Trigonal Pt3Se4S2 from first principles

Pt3Se4S2 was modelled from PtSe2 (P-3m1) by replacing 33.3% of the Se by S in an ordered pattern.

How was it computed?
The geometry is from PBE+D3(BJ) (GPAW, 500 eV cutoff) under symmetry constraints. Values from r2SCAN+D3(BJ)-ATM (our DFT code) follow a separate relaxation.

Computing times, on virtual CPUs of a shared Intel Xeon (Granite Rapids) server
Method | k-points | One run
PBE+D3(BJ) (GPAW) | 6×6×6 | not given
LDA (our DFT code) | 6×6×6 | 47 s on 1 CPU
r2SCAN+D3(BJ)-ATM (our DFT code) | 6×6×6 | 1.8 min on 2 CPUs
One run is the wall time to compute the 9-atom cell from scratch, at fixed geometry with those k-points, plus any analysis of its bands, orbitals and charges, which differs between methods.

The density of states is a broadened average over interpolated bands, and can be 20% or more from the value at the Fermi level itself. The orbitals' densities at the program's own Fermi level add up to more than the PBE+D3(BJ) density of states. Two such values in three are over 10% too low, and some by half. Spin-orbit coupling is left out of the properties listed below, though the crystal holds Pt. The formation energy's elemental references include the S8 molecule.

Where are the atoms?
The crystal is trigonal (R3). Its primitive cell in JSON:
{"lattice_angstrom": [[3.7076, 0.0, 4.7603], [-1.8538, 3.2109, 4.7603], [-1.8538, -3.2109, 4.7603]], "species": ["Se", "Se", "Se", "Se", "S", "S", "Pt", "Pt", "Pt"], "fractional": [[0.5737, 0.2488, 0.9098], [0.9155, 0.5765, 0.2403], [0.2431, 0.907, 0.5822], [0.4258, 0.7592, 0.0925], [0.084, 0.4173, 0.7507], [0.7516, 0.0849, 0.4183], [0.997, 0.0065, 0.0027], [0.336, 0.3304, 0.3398], [0.6732, 0.6694, 0.6637]]}

What does the calculation predict?
Property | Method and value
Band gap (eV) | PBE+D3(BJ) gives 0.00, r2SCAN+D3(BJ)-ATM gives 0.33
Formation energy (eV/atom) | PBE+D3(BJ) gives −0.393, r2SCAN+D3(BJ)-ATM gives −0.473
Volume per atom (Å³) | PBE+D3(BJ) gives 18.89, r2SCAN+D3(BJ)-ATM gives 20.70
Density of states at E_F (states/eV per atom) | PBE+D3(BJ) gives 0.18

It has no band gap in PBE+D3(BJ), and the states at the Fermi level are mainly Pt d and Se p.